Relaxed structures from a DFT study of interstitial Fe in RuSi (P213)

They can include metastable forms and reference structures, such as a clean host or a free molecule. Learned potentials proposed many of the starting structures, and made any amorphous part.

A periodic cell (FeRu36Si36, charge -3, atomic moments summing to 1 μB), relaxed in r2SCAN:
73
Lattice="0 -4.7051 -9.4102 -9.4102 0 4.7051 -4.7051 9.4102 0" pbc="T T T"
Ru -5.305 2.916 -7.605
Si -2.754 -2.796 -7.454
Si -5.128 -4.284 -6.623
Ru -2.889 -0.591 -6.556
Si -5.119 0.389 -6.6
Si -5.082 5.136 -6.609
Ru -7.635 -0.59 -6.498
Ru -7.62 4.205 -6.474
Ru -6.502 -2.92 -5.262
Ru -6.641 1.754 -5.312
Si -4.625 2.819 -5.315
Ru -1.784 -2.894 -5.239
Ru -11.239 1.775 -5.239
Si -8.993 -1.975 -5.123
Si -4.302 -1.899 -5.124
Si -9.015 2.748 -5.147
Si -11.375 -0.44 -4.259
Si -6.646 -0.433 -4.31
Si -1.955 -0.445 -4.325
Si -11.337 4.285 -4.253
Si -6.681 4.326 -4.261
Ru -8.87 0.51 -4.173
Ru -4.184 0.503 -4.199
Ru -8.827 -4.159 -4.124
Fe -3.002 3 -4.057
Ru -8.857 5.288 -4.137
Ru -4.169 5.307 -4.092
Ru -9.939 -1.832 -2.899
Ru -5.276 -1.794 -2.927
Ru -9.922 2.87 -2.946
Ru -5.325 2.959 -2.903
Ru -5.297 7.639 -2.872
Si -7.458 -2.773 -2.766
Si -12.153 1.94 -2.788
Si -7.52 1.96 -2.78
Si -7.5 6.655 -2.749
Si -2.828 1.727 -2.452
Si -9.786 0.355 -1.989
Si -5.159 0.426 -1.97
Si -9.886 5.119 -1.959
Si -5.167 5.148 -1.9
Ru -2.929 -0.55 -1.767
Ru -7.599 -0.536 -1.828
Ru -12.246 4.164 -1.844
Ru -7.666 4.173 -1.759
Ru -2.95 4.158 -1.756
Ru -11.117 1.691 -0.649
Ru -6.523 1.808 -0.56
Ru -11.17 6.649 -0.563
Ru -6.541 6.511 -0.538
Si -8.984 -1.9 -0.382
Ru -1.78 1.74 -0.435
Si -8.981 2.729 -0.396
Si -4.324 2.79 -0.377
Si -8.989 7.526 -0.357
Si -4.317 7.481 -0.4
Si -6.624 -0.405 0.403
Si -6.662 4.297 0.427
Si -11.148 4.607 0.431
Si -6.695 8.978 0.467
Ru -8.829 0.508 0.558
Ru -4.19 0.573 0.58
Ru -8.862 5.282 0.584
Ru -4.175 5.277 0.585
Ru -9.94 2.858 1.823
Ru -5.299 2.912 1.804
Si -7.509 1.923 1.945
Si -7.533 6.688 1.928
Ru -9.985 7.62 1.861
Si -12.2 6.671 1.964
Si -9.805 0.437 2.787
Si -9.848 5.083 2.805
Ru -12.322 8.851 2.941

A periodic cell (FeRu36Si36, charge -4), relaxed in r2SCAN:
73
Lattice="0 -4.7051 -9.4102 -9.4102 0 4.7051 -4.7051 9.4102 0" pbc="T T T"
Ru -5.279 2.939 -7.646
Si -2.785 -2.713 -7.53
Si -5.143 0.439 -6.675
Si -5.129 5.149 -6.67
Si -5.087 -4.321 -6.638
Ru -7.548 -0.45 -6.558
Ru -2.928 -0.51 -6.484
Ru -7.616 4.128 -6.52
Ru -6.475 -2.964 -5.275
Ru -1.846 -2.917 -5.315
Ru -11.178 1.799 -5.261
Ru -6.477 1.829 -5.261
Si -4.276 -1.958 -5.15
Si -8.991 2.792 -5.109
Si -4.269 2.777 -5.146
Si -8.948 -1.698 -4.836
Si -11.368 -0.412 -4.309
Si -6.616 -0.393 -4.327
Si -1.918 -0.384 -4.318
Si -11.34 4.275 -4.281
Si -6.624 4.293 -4.328
Ru -8.83 -4.123 -4.171
Ru -8.825 5.235 -4.16
Ru -4.172 5.306 -4.218
Ru -8.83 0.603 -4.123
Ru -4.146 0.562 -4.143
Ru -5.264 -1.814 -2.959
Ru -5.323 7.511 -2.954
Ru -9.972 2.934 -2.891
Ru -5.241 2.919 -2.942
Si -7.469 -2.754 -2.785
Ru -10.006 -1.724 -2.811
Si -12.184 1.975 -2.786
Si -7.43 1.954 -2.775
Si -2.817 2.01 -2.795
Si -7.512 6.61 -2.76
Si -5.127 0.386 -1.957
Si -5.147 5.138 -1.98
Si -0.607 0.125 -1.905
Si -9.794 0.465 -1.87
Si -9.803 5.13 -1.93
Ru -2.92 -0.577 -1.817
Ru -7.54 -0.528 -1.821
Ru -7.585 4.139 -1.799
Ru -12.339 4.194 -1.838
Ru -2.94 4.252 -1.836
Ru -11.275 1.838 -0.586
Ru -6.431 1.821 -0.581
Ru -1.874 1.86 -0.577
Ru -11.217 6.54 -0.602
Si -9.041 -1.876 -0.462
Si -4.203 2.766 -0.46
Ru -6.501 6.491 -0.549
Si -9.03 2.787 -0.437
Si -9.004 7.485 -0.42
Si -4.289 7.481 -0.441
Si -11.406 4.376 0.334
Si -6.644 -0.42 0.39
Si -6.647 4.316 0.439
Si -6.638 9.026 0.391
Ru -8.889 0.542 0.454
Ru -8.876 5.29 0.493
Ru -4.131 0.51 0.553
Ru -4.127 5.316 0.551
Si -7.114 1.826 1.706
Ru -5.131 2.934 1.728
Ru -10.09 3.034 1.692
Ru -9.982 7.597 1.788
Si -12.197 6.636 1.941
Si -7.46 6.611 1.918
Si -9.81 5.166 2.722
Fe -8.774 1.774 2.924
Ru -12.276 8.851 2.911

A periodic cell (FeRu80Si80, charge -4), relaxed in r2SCAN:
161
Lattice="4.7051 9.4102 9.4102 9.4102 -4.7051 9.4102 4.7051 9.4102 -9.4102" pbc="T T T"
Ru 6.477 8.841 -6.478
Ru 7.599 11.165 -5.209
Si 5.11 7.467 -5.105
Si 7.455 8.982 -4.266
Si 7.475 13.722 -4.266
Ru 5.272 5.272 -4.126
Ru 5.241 9.958 -4.122
Ru 4.134 7.615 -2.907
Ru 8.858 7.615 -2.916
Ru 8.855 12.329 -2.903
Si 6.654 6.642 -2.766
Si 6.649 11.34 -2.767
Si 4.296 5.124 -1.893
Si 9.001 5.106 -1.946
Si 9.002 9.819 -1.929
Si 9.005 14.536 -1.927
Ru 6.512 4.134 -1.791
Ru 6.502 8.83 -1.779
Ru 11.212 8.853 -1.776
Ru 2.919 1.793 -0.578
Ru 7.657 6.489 -0.57
Ru 12.319 6.487 -0.558
Ru 7.617 11.194 -0.562
Si 5.1 2.784 -0.411
Si 9.877 7.438 -0.444
Si 5.082 7.471 -0.436
Si 9.82 12.182 -0.417
Si 2.806 4.296 0.408
Si 7.446 4.27 0.425
Si 12.17 4.275 0.412
Si 12.183 9.008 0.425
Si 7.458 13.687 0.415
Ru 5.2 5.243 0.483
Si 7.461 9.019 0.456
Ru 5.232 10.005 0.503
Ru 0.561 0.552 0.566
Ru 9.979 5.222 0.575
Ru 9.99 10.012 0.569
Ru 9.972 14.68 0.57
Si 6.985 6.542 1.736
Ru 8.987 7.641 1.74
Ru 4.037 7.726 1.695
Ru 4.097 2.764 1.793
Ru 8.837 2.891 1.799
Ru 13.541 7.605 1.796
Ru 8.841 12.333 1.791
Ru 8.843 17.025 1.793
Si 11.341 6.648 1.932
Si 6.64 11.31 1.943
Si 11.361 11.361 1.938
Si 11.342 16.058 1.94
Si 1.903 1.887 1.981
Si 6.627 1.916 1.958
Si 8.979 9.841 2.746
Si 4.282 0.416 2.772
Si 4.076 4.799 2.836
Si 9.017 5.097 2.789
Si 13.688 5.109 2.77
Si 13.692 9.814 2.773
Si 8.992 14.528 2.768
Ru 11.199 4.123 2.923
Ru 6.528 8.945 2.861
Ru 11.216 8.876 2.929
Ru 11.196 13.559 2.919
Ru 6.521 4.124 2.953
Fe 5.327 6.438 2.965
Ru 12.326 1.78 4.147
Ru 12.314 6.491 4.137
Ru 12.338 11.214 4.141
Ru 12.322 15.908 4.145
Ru 7.627 1.758 4.152
Ru 7.629 6.454 4.17
Ru 7.629 11.221 4.164
Si 5.12 2.735 4.299
Si 9.824 2.748 4.294
Si 14.515 7.444 4.301
Si 9.832 7.462 4.271
Si 9.829 12.186 4.299
Si 14.565 12.178 4.287
Si 5.174 7.691 4.597
Si 7.467 -0.428 5.13
Si 7.484 4.266 5.146
Si 12.175 4.29 5.126
Si 7.484 9.002 5.093
Si 12.178 9.015 5.124
Si 7.47 13.695 5.121
Si 12.178 13.705 5.123
Ru 5.274 0.559 5.28
Ru 9.98 0.551 5.279
Ru 5.292 5.244 5.28
Ru 9.983 5.266 5.265
Ru 5.266 9.993 5.298
Ru 9.973 9.987 5.263
Ru 14.669 9.958 5.279
Ru 14.68 14.68 5.27
Ru 8.851 -1.784 6.514
Ru 8.85 2.91 6.493
Ru 8.854 7.624 6.48
Ru 13.541 7.623 6.486
Ru 8.853 12.34 6.5
Ru 13.55 12.32 6.487
Si 6.65 -2.767 6.644
Si 11.339 1.947 6.636
Si 11.335 6.66 6.63
Ru 4.123 7.664 6.625
Si 11.352 11.35 6.642
Si 6.654 11.365 6.649
Si 16.045 11.359 6.631
Si 6.646 1.933 6.656
Si 6.648 6.639 6.652
Si 9.004 0.414 7.488
Si 8.985 5.126 7.466
Si 13.699 5.117 7.494
Si 8.986 9.822 7.462
Si 13.698 9.821 7.473
Ru 11.2 -0.56 7.638
Ru 6.501 4.141 7.638
Ru 11.182 4.163 7.599
Ru 15.899 8.843 7.62
Ru 6.53 8.854 7.629
Ru 11.194 8.871 7.602
Ru 15.88 13.536 7.63
Ru 7.64 1.796 8.849
Ru 12.264 1.82 8.826
Ru 7.609 6.509 8.839
Ru 12.295 6.537 8.826
Ru 12.326 11.198 8.848
Ru 17.01 11.183 8.866
Si 9.824 -1.936 9.009
Si 9.837 2.761 8.997
Si 5.114 7.476 8.995
Si 9.811 7.497 8.985
Si 14.51 7.489 8.988
Si 14.523 12.172 9.012
Si 7.477 4.3 9.821
Si 12.113 4.362 9.769
Si 7.477 9.007 9.819
Si 12.173 8.991 9.813
Ru 9.981 0.553 9.997
Ru 9.935 5.298 9.95
Ru 9.981 9.955 9.951
Ru 14.666 9.961 9.974
Ru 8.847 2.923 11.201
Ru 8.829 7.63 11.202
Ru 13.536 7.617 11.202
Si 11.313 1.981 11.355
Si 11.335 6.639 11.359
Si 16.05 11.332 11.35
Si 13.705 5.157 12.148
Si 8.98 5.133 12.166
Si 13.699 9.814 12.176
Ru 11.182 -0.595 12.347
Ru 11.171 4.21 12.302
Ru 11.187 8.843 12.329
Ru 15.898 8.835 12.324
Ru 12.234 1.849 13.576
Ru 12.335 6.501 13.569
Si 9.823 7.473 13.706
Si 14.525 7.488 13.715
Si 12.156 4.263 14.526
Si 13.729 5.147 16.929

A periodic cell (FeRu80Si80, charge +2), relaxed in r2SCAN:
161
Lattice="4.7051 9.4102 9.4102 9.4102 -4.7051 9.4102 4.7051 9.4102 -9.4102" pbc="T T T"
Ru 6.406 8.771 -6.41
Si 5.073 7.428 -5.073
Si 7.444 8.995 -4.261
Si 7.453 13.714 -4.261
Ru 5.261 5.254 -4.132
Ru 5.252 9.983 -4.12
Ru 4.129 7.615 -2.896
Ru 8.853 7.625 -2.917
Ru 8.843 12.326 -2.916
Si 6.645 6.643 -2.768
Si 6.638 11.355 -2.769
Si 4.29 5.12 -1.934
Si 8.998 5.12 -1.934
Si 8.997 9.813 -1.911
Si 8.988 14.528 -1.943
Ru 6.501 4.152 -1.792
Ru 6.499 8.845 -1.791
Ru 11.21 8.842 -1.783
Ru 2.92 1.777 -0.593
Ru 7.626 6.498 -0.566
Ru 12.327 6.492 -0.56
Ru 7.617 11.2 -0.564
Si 5.141 2.789 -0.436
Si 5.116 7.474 -0.416
Si 9.827 7.47 -0.413
Si 9.816 12.179 -0.417
Si 2.772 4.321 0.41
Si 7.482 4.3 0.411
Si 12.181 4.289 0.411
Si 7.471 8.995 0.412
Si 12.163 9.012 0.413
Si 7.464 13.697 0.417
Ru 0.561 0.543 0.532
Ru 5.272 5.273 0.555
Ru 9.976 5.269 0.562
Ru 5.269 9.966 0.561
Ru 9.967 9.978 0.563
Ru 9.973 14.681 0.556
Fe 3.054 0.692 1.656
Ru 4.135 2.949 1.786
Ru 8.857 2.921 1.793
Ru 4.139 7.618 1.792
Ru 8.848 7.621 1.787
Ru 13.517 7.629 1.796
Ru 8.843 12.329 1.788
Ru 8.828 17.017 1.784
Si 6.681 1.949 1.929
Si 1.688 2.218 1.929
Si 6.649 6.643 1.933
Si 11.322 6.648 1.949
Si 6.646 11.343 1.937
Si 11.337 11.357 1.941
Si 11.344 16.031 1.962
Si 9.002 5.12 2.766
Si 13.668 5.096 2.768
Si 4.291 5.155 2.768
Si 8.992 9.824 2.764
Si 13.663 9.862 2.757
Si 8.989 14.53 2.766
Ru 6.484 4.14 2.902
Ru 11.203 4.148 2.918
Ru 6.498 8.837 2.909
Ru 11.194 8.86 2.918
Ru 11.192 13.558 2.911
Si 4.585 0.443 3.018
Ru 2.893 1.819 4.148
Ru 7.631 1.8 4.149
Ru 7.622 6.486 4.139
Ru 12.324 6.504 4.14
Ru 7.619 11.195 4.141
Ru 12.314 11.214 4.149
Ru 12.306 1.776 4.151
Ru 12.332 15.891 4.155
Si 5.132 2.788 4.317
Si 9.833 2.763 4.295
Si 5.115 7.472 4.289
Si 9.825 7.47 4.285
Si 14.52 7.491 4.329
Si 9.821 12.178 4.29
Si 14.522 12.183 4.297
Si 7.471 4.283 5.11
Si 12.181 4.294 5.124
Si 7.472 8.987 5.103
Si 12.175 9.005 5.124
Si 7.469 13.693 5.124
Si 12.173 13.698 5.119
Si 7.509 -0.405 5.156
Ru 5.278 0.559 5.303
Ru 9.967 0.555 5.279
Ru 5.256 5.261 5.255
Ru 9.982 5.267 5.262
Ru 5.257 9.964 5.253
Ru 9.975 9.973 5.266
Ru 14.663 9.989 5.287
Ru 14.677 14.671 5.276
Ru 8.857 -1.805 6.503
Ru 8.851 2.916 6.495
Ru 4.123 7.611 6.485
Ru 8.86 7.611 6.485
Ru 13.537 7.624 6.507
Ru 8.852 12.321 6.497
Ru 13.547 12.331 6.5
Si 6.647 -2.772 6.645
Si 6.656 6.606 6.604
Si 11.343 6.648 6.65
Si 6.642 11.343 6.608
Si 11.349 11.356 6.642
Si 6.659 1.944 6.651
Si 11.341 1.936 6.65
Si 16.039 11.352 6.654
Si 9.005 9.83 7.442
Si 9.003 0.407 7.483
Si 9.005 5.109 7.454
Si 13.698 5.114 7.485
Ru 6.46 8.804 7.53
Si 13.697 9.825 7.485
Ru 11.212 -0.579 7.626
Ru 6.486 4.137 7.609
Ru 11.197 4.142 7.625
Ru 15.898 8.845 7.627
Ru 11.198 8.861 7.64
Ru 15.9 13.553 7.626
Ru 7.618 1.794 8.847
Ru 7.615 6.458 8.836
Ru 12.325 11.211 8.848
Ru 17.018 11.19 8.849
Ru 12.32 1.792 8.853
Ru 12.324 6.493 8.853
Si 9.799 -1.928 8.98
Si 9.82 2.772 8.999
Si 9.845 7.442 8.983
Si 5.082 7.468 8.98
Si 14.53 7.462 8.995
Si 14.53 12.177 9
Si 7.492 8.742 9.537
Si 7.456 4.266 9.822
Si 12.177 4.289 9.824
Si 12.216 8.992 9.827
Ru 9.962 0.571 9.964
Ru 9.971 5.266 9.97
Ru 10.01 9.978 9.984
Ru 14.672 9.968 9.978
Ru 8.84 2.919 11.202
Ru 8.882 7.617 11.218
Ru 13.569 7.599 11.202
Si 11.34 1.952 11.349
Si 11.36 6.614 11.36
Si 16.046 11.346 11.354
Si 8.998 5.128 12.175
Si 13.706 5.109 12.175
Si 13.716 9.817 12.186
Ru 11.191 4.141 12.323
Ru 15.905 8.841 12.334
Ru 11.158 -0.475 12.363
Ru 11.293 8.811 12.365
Ru 12.318 1.8 13.564
Ru 12.338 6.472 13.558
Si 9.841 7.438 13.703
Si 14.529 7.465 13.7
Si 12.165 4.279 14.528
Si 13.673 5.104 16.87

A periodic cell (FeRu80Si80, atomic moments summing to 2 μB), relaxed in r2SCAN:
161
Lattice="4.7051 9.4102 9.4102 9.4102 -4.7051 9.4102 4.7051 9.4102 -9.4102" pbc="T T T"
Ru 6.388 8.763 -6.396
Ru 7.577 11.239 -5.229
Si 5.063 7.418 -5.062
Si 7.444 9 -4.266
Si 7.455 13.709 -4.267
Ru 5.257 5.248 -4.125
Ru 5.236 9.967 -4.111
Ru 4.125 7.607 -2.888
Ru 8.857 7.634 -2.919
Ru 8.854 12.334 -2.908
Si 6.649 6.642 -2.769
Si 6.643 11.354 -2.78
Si 4.288 5.114 -1.928
Si 9 5.123 -1.936
Si 8.998 9.821 -1.919
Si 8.995 14.536 -1.943
Ru 6.497 4.146 -1.784
Ru 6.499 8.843 -1.789
Ru 11.211 8.852 -1.788
Ru 2.935 1.784 -0.601
Ru 7.631 6.5 -0.568
Ru 12.318 6.504 -0.566
Ru 7.619 11.201 -0.567
Si 5.134 2.781 -0.425
Si 5.116 7.475 -0.415
Si 9.832 7.472 -0.416
Si 9.819 12.184 -0.42
Si 2.767 4.314 0.408
Si 7.482 4.302 0.413
Si 12.193 4.293 0.412
Si 7.475 8.996 0.41
Si 12.169 9.016 0.408
Si 7.47 13.701 0.415
Ru 0.527 0.524 0.526
Ru 5.277 5.285 0.56
Ru 9.98 5.27 0.564
Ru 5.274 9.966 0.559
Ru 9.97 9.982 0.561
Ru 9.982 14.685 0.555
Fe 3.024 0.653 1.691
Ru 8.859 2.923 1.792
Ru 4.144 2.958 1.774
Ru 4.14 7.624 1.793
Ru 8.854 7.625 1.787
Ru 13.525 7.634 1.789
Ru 8.845 12.332 1.786
Ru 8.821 17 1.798
Si 6.677 1.958 1.93
Si 1.701 2.226 1.918
Si 6.655 6.645 1.934
Si 11.33 6.651 1.944
Si 6.648 11.346 1.935
Si 11.339 11.362 1.941
Si 11.35 16.041 1.963
Si 9.005 5.121 2.766
Si 13.668 5.096 2.763
Si 4.293 5.15 2.764
Si 8.997 9.827 2.763
Si 13.664 9.866 2.754
Si 8.99 14.534 2.765
Ru 6.495 4.147 2.909
Ru 11.203 4.146 2.92
Ru 6.501 8.84 2.908
Ru 11.199 8.864 2.915
Ru 11.192 13.56 2.914
Si 4.604 0.465 3.003
Ru 7.635 1.808 4.145
Ru 7.629 6.492 4.14
Ru 12.327 6.507 4.135
Ru 7.623 11.196 4.137
Ru 12.316 11.215 4.149
Ru 12.299 1.773 4.158
Ru 12.318 15.887 4.172
Si 5.106 2.795 4.301
Si 9.834 2.765 4.298
Si 5.117 7.478 4.29
Si 9.832 7.472 4.285
Si 14.536 7.479 4.322
Si 9.822 12.18 4.292
Si 14.525 12.185 4.298
Si 7.474 4.288 5.111
Si 12.186 4.296 5.124
Si 7.476 8.991 5.104
Si 12.181 9.005 5.122
Si 7.465 13.692 5.128
Si 12.17 13.696 5.123
Si 7.512 -0.397 5.157
Ru 5.281 0.57 5.295
Ru 9.963 0.555 5.279
Ru 5.261 5.268 5.254
Ru 9.985 5.266 5.262
Ru 5.26 9.97 5.251
Ru 9.98 9.975 5.266
Ru 14.668 9.991 5.289
Ru 14.678 14.68 5.274
Ru 8.856 -1.802 6.502
Ru 8.854 2.92 6.499
Ru 4.122 7.616 6.485
Ru 8.869 7.616 6.482
Ru 13.546 7.622 6.501
Ru 8.849 12.32 6.491
Ru 13.55 12.337 6.499
Si 6.646 -2.764 6.641
Si 6.659 1.954 6.646
Si 6.664 6.609 6.602
Si 11.349 6.647 6.646
Si 6.646 11.344 6.617
Si 11.353 11.355 6.645
Si 11.338 1.933 6.655
Si 16.043 11.355 6.653
Si 9.015 9.829 7.448
Si 8.999 0.41 7.484
Si 9.012 5.116 7.455
Si 13.699 5.109 7.489
Ru 6.467 8.802 7.514
Si 13.701 9.822 7.48
Ru 11.204 -0.571 7.623
Ru 6.494 4.147 7.608
Ru 11.201 4.141 7.624
Ru 15.904 8.845 7.625
Ru 11.207 8.854 7.629
Ru 15.903 13.557 7.627
Ru 7.615 1.802 8.846
Ru 7.626 6.468 8.834
Ru 12.341 11.208 8.845
Ru 17.025 11.193 8.849
Ru 12.32 1.79 8.857
Ru 12.329 6.493 8.851
Si 9.813 -1.952 8.978
Si 9.82 2.775 8.999
Si 5.091 7.484 8.992
Si 9.854 7.458 9.007
Si 14.533 7.463 8.992
Si 14.536 12.178 9
Si 7.516 8.758 9.52
Si 7.463 4.276 9.822
Si 12.18 4.29 9.823
Si 12.215 8.998 9.824
Ru 9.962 0.577 9.96
Ru 9.979 5.259 9.962
Ru 10.024 9.992 9.976
Ru 14.679 9.969 9.978
Ru 8.84 2.924 11.204
Ru 8.896 7.582 11.237
Ru 13.572 7.599 11.197
Si 11.342 1.953 11.35
Si 11.353 6.622 11.36
Si 16.042 11.346 11.358
Si 8.996 5.141 12.173
Si 13.709 5.113 12.174
Si 13.715 9.818 12.184
Ru 11.189 4.144 12.323
Ru 15.906 8.841 12.334
Ru 11.155 -0.458 12.355
Ru 11.312 8.819 12.369
Ru 12.323 1.804 13.564
Ru 12.339 6.472 13.556
Si 9.829 7.448 13.689
Si 14.528 7.467 13.699
Si 12.166 4.283 14.527
Si 13.681 5.106 16.878

A periodic cell (FeRu80Si80, charge -2), relaxed in r2SCAN:
161
Lattice="4.7051 9.4102 9.4102 9.4102 -4.7051 9.4102 4.7051 9.4102 -9.4102" pbc="T T T"
Ru 6.488 8.836 -6.49
Si 5.121 7.468 -5.113
Si 7.473 8.983 -4.283
Si 7.495 13.68 -4.268
Ru 5.269 5.269 -4.139
Ru 5.273 9.971 -4.128
Ru 4.159 7.623 -2.911
Ru 8.851 7.618 -2.896
Ru 8.852 12.323 -2.918
Si 6.649 6.643 -2.768
Si 6.653 11.345 -2.753
Si 4.296 5.105 -1.946
Si 9.016 5.149 -1.902
Si 9.008 9.823 -1.932
Si 8.992 14.535 -1.947
Ru 6.473 4.136 -1.779
Ru 11.203 8.846 -1.782
Ru 6.508 8.854 -1.788
Ru 2.919 1.788 -0.562
Ru 7.615 6.494 -0.556
Ru 12.331 6.49 -0.58
Ru 7.645 11.196 -0.557
Si 5.117 2.759 -0.401
Si 5.162 7.451 -0.441
Si 9.83 7.472 -0.407
Si 9.843 12.173 -0.415
Si 2.755 4.265 0.412
Si 7.467 4.279 0.415
Si 12.182 4.296 0.408
Si 7.484 9.003 0.423
Si 12.207 8.997 0.399
Si 7.479 13.709 0.412
Ru 0.574 0.547 0.547
Ru 9.941 14.705 0.54
Ru 5.279 5.245 0.575
Ru 9.969 5.257 0.558
Ru 5.293 10.005 0.562
Ru 9.983 9.963 0.589
Ru 4.259 7.654 1.75
Ru 4.138 2.902 1.797
Ru 8.848 2.909 1.795
Ru 13.513 7.491 1.783
Ru 8.851 7.603 1.792
Ru 8.854 12.332 1.786
Ru 8.834 17.037 1.792
Si 6.645 1.923 1.94
Si 6.65 6.647 1.936
Si 6.66 11.361 1.938
Si 11.321 11.388 1.948
Si 11.341 16.046 1.946
Si 1.933 1.917 1.956
Si 11.318 6.596 1.969
Si 4.295 0.406 2.768
Si 4.322 5.095 2.785
Si 8.99 5.107 2.771
Si 13.698 5.113 2.77
Si 13.486 9.508 2.838
Si 8.984 9.817 2.77
Si 8.984 14.541 2.755
Ru 6.502 4.123 2.919
Ru 11.192 4.139 2.926
Ru 11.177 8.819 2.927
Ru 6.519 8.869 2.922
Ru 11.174 13.61 2.894
Ru 7.626 1.781 4.146
Ru 12.326 1.793 4.146
Ru 7.618 6.489 4.138
Ru 7.634 11.213 4.141
Ru 2.92 1.759 4.15
Ru 12.318 6.472 4.185
Ru 12.255 11.235 4.183
Ru 12.342 15.906 4.156
Si 5.122 2.748 4.293
Si 9.821 2.763 4.301
Si 9.817 7.446 4.306
Si 14.537 7.44 4.302
Si 5.134 7.468 4.277
Si 9.862 12.173 4.29
Si 14.589 12.397 4.595
Si 7.477 -0.42 5.118
Si 7.47 4.288 5.125
Si 12.17 4.282 5.137
Si 7.48 9.011 5.123
Si 12.168 9.006 5.147
Si 7.477 13.704 5.121
Si 12.153 13.681 5.117
Ru 5.281 0.549 5.272
Ru 9.977 0.565 5.278
Ru 5.276 5.268 5.255
Ru 9.96 5.257 5.287
Ru 5.274 9.983 5.261
Ru 9.961 9.954 5.278
Ru 14.718 9.97 5.28
Ru 14.682 14.705 5.281
Ru 8.859 -1.778 6.498
Ru 8.848 2.914 6.5
Ru 4.148 7.622 6.482
Ru 8.842 7.62 6.492
Ru 13.56 7.627 6.501
Ru 8.851 12.319 6.487
Si 6.66 -2.752 6.648
Si 6.638 1.948 6.632
Si 11.359 1.939 6.633
Si 11.355 6.638 6.648
Si 6.634 6.655 6.63
Si 6.652 11.346 6.641
Si 11.334 11.357 6.638
Ru 13.529 12.367 6.608
Si 16.063 11.344 6.663
Si 9.004 0.416 7.509
Si 8.995 5.118 7.491
Si 13.708 5.121 7.482
Si 8.993 9.818 7.476
Si 13.712 9.831 7.485
Ru 11.224 -0.572 7.61
Ru 11.209 4.125 7.626
Ru 6.483 4.164 7.595
Ru 11.198 8.843 7.622
Ru 15.913 8.846 7.636
Ru 6.494 8.866 7.602
Ru 15.927 13.555 7.626
Ru 7.567 1.814 8.823
Ru 12.349 1.785 8.829
Ru 7.595 6.533 8.827
Ru 12.329 6.496 8.85
Ru 17.023 11.211 8.842
Ru 12.308 11.187 8.865
Si 9.814 -1.927 8.989
Si 9.788 2.76 8.969
Si 5.11 7.493 8.986
Si 9.81 7.486 8.992
Si 14.528 7.481 8.996
Si 14.525 12.179 9.001
Si 12.174 4.316 9.848
Si 7.415 4.357 9.769
Si 7.473 8.99 9.812
Si 12.169 8.984 9.827
Ru 9.929 0.521 9.899
Ru 9.951 5.299 9.925
Ru 9.967 9.96 9.974
Ru 14.68 9.976 9.975
Si 11.675 1.845 11.134
Ru 8.754 3.012 11.106
Ru 8.837 7.62 11.206
Ru 13.554 7.626 11.204
Si 11.355 6.61 11.355
Si 16.051 11.35 11.352
Si 9.006 5.15 12.145
Si 13.701 5.144 12.163
Si 13.705 9.823 12.177
Ru 11.25 4.212 12.291
Ru 11.2 8.837 12.318
Ru 15.909 8.852 12.327
Ru 11.213 -0.578 12.37
Fe 10.032 1.733 12.375
Ru 12.342 1.755 13.547
Ru 12.339 6.516 13.573
Si 9.823 7.493 13.71
Si 14.54 7.481 13.707
Si 12.201 4.309 14.518
Si 13.7 5.117 16.872
